Crystal record: W3MoTeSe7 (Pm)

W3MoTeSe7 was built from W3MoTe8 (Pm; itself made from WTe2 by substitution) by replacing 87.5% of the Te by Se in an ordered pattern.

How was it computed?
The DFT code relaxed the cell in PBE+D3(BJ), with the DFT code's soft PAW datasets, plane waves to 420 eV, Gaussian smearing of 0.1 eV.

Computing times, on virtual CPUs of a shared Intel Xeon (Granite Rapids) server
Method | k-points | One run
PBE+D3(BJ) | 5×10×3 | 3.2 min on 2 CPUs
r2SCAN | 5×10×3 | 6.5 min on 1 CPU
One run is the wall time to compute the 12-atom cell from scratch, at fixed geometry with those k-points, plus any analysis of its bands, orbitals and charges, which differs between methods.

Where are the atoms?
data_W3MoTeSe7
_symmetry_space_group_name_H-M 'Pm'
_symmetry_Int_Tables_number 6
_cell_length_a 5.983
_cell_length_b 3.298
_cell_length_c 12.75
_cell_angle_alpha 90
_cell_angle_beta 92.17
_cell_angle_gamma 90
loop_
_atom_site_label
_atom_site_fract_x
_atom_site_fract_y
_atom_site_fract_z
Mo1 0.0038 0.5 0.4929
Se1 0.2415 0.5 0.0972
Se2 0.7726 0 0.6039
Se3 0.2841 0.5 0.6494
Se4 0.7385 0 0.1342
Se5 0.1031 0 0.3538
Se6 0.8779 0.5 0.8402
Se7 0.3773 0 0.8802
Te1 0.6072 0.5 0.373
W1 0.9991 0 0.9808
W2 0.6197 0.5 0.9943
W3 0.3752 0 0.5095

What does the calculation predict?
Formation energy (eV/atom): PBE+D3(BJ) gives −0.441
Volume per atom (Å³): PBE+D3(BJ) gives 20.95

It has no band gap in PBE+D3(BJ).

What is known of its stability?
Its PBE+D3(BJ) energy of mixing from W3MoTe8 and W3MoSe8 in the Pm structure is −4 meV/atom.